InScAl2Se6 (Cm)

This crystal was derived from InGaAl2O6 (Cm; itself made from Ga2O3 by substitution) by replacing Ga by Sc, then replacing O by Se.

How was it computed?
r2SCAN: meta-GGA DFT (VASP), gave the structure
HSEsol: hybrid DFT (VASP), at the r2SCAN geometry
PBEsol: plane-wave DFT (Quantum ESPRESSO), relaxed for itself

Computing times, on virtual CPUs of a shared Intel Xeon server
Method | k-points | One run
r2SCAN (VASP) | 6×3×6 | not given
r2SCAN (GPAW) | 6×3×6 | 38 min on 8 CPUs
PBEsol (Quantum ESPRESSO) | 6×3×6 | not given
LAK (VASP) | 6×3×6 | not given
HSEsol (VASP) | 4×2×4 | not given
One run is the wall time to compute the 10-atom cell from scratch, at fixed geometry with those k-points, plus any analysis of its bands, orbitals and charges, which differs between methods.

What does the calculation predict?
Property | r2SCAN | HSEsol | PBEsol
Band gap (eV) | 1.32 | 1.71 | 1.00
Formation energy (eV/atom) | −1.094 | n/a | −0.901
Volume per atom (Å³) | 24.30 | n/a | 23.62
Harmonic-mean electron mass (m_e) | 0.264 | n/a | n/a
Harmonic-mean hole mass (m_e) | 1.11 | n/a | n/a

In r2SCAN the gap is indirect; the valence edge is mainly Se p. Local-orbital LDA in the program CP2K disagrees on the harmonic-mean electron mass, giving 0.564 m_e.

What is known of its stability?
At 0 K, the machine-learned potential MACE-MPA-0+D3(BJ) finds no imaginary vibration in a supercell of 20 atoms.

Where are the atoms?
The crystal is monoclinic (Cm). Its primitive cell in POSCAR format:
InScAl2Se6
1.0
0 3.9341 0
-1.668 0 7.4443
8.2567 -1.9671 0.1846
Se Al Sc In
6 2 1 1
Direct
0.4945 0.2126 0.9891
0.4909 0.6915 0.9818
0.1806 0.5877 0.3613
0.8325 0.4411 0.665
0.8264 0.8972 0.6529
0.185 0.1178 0.3701
0.3392 0.6947 0.6784
0.9089 0.1958 0.8178
0.661 0.3352 0.3219
0.0809 0.8263 0.1619

Sc has 6 Se at 2.65 to 2.79 Å; In has 4 Se at 2.53 to 2.68 Å.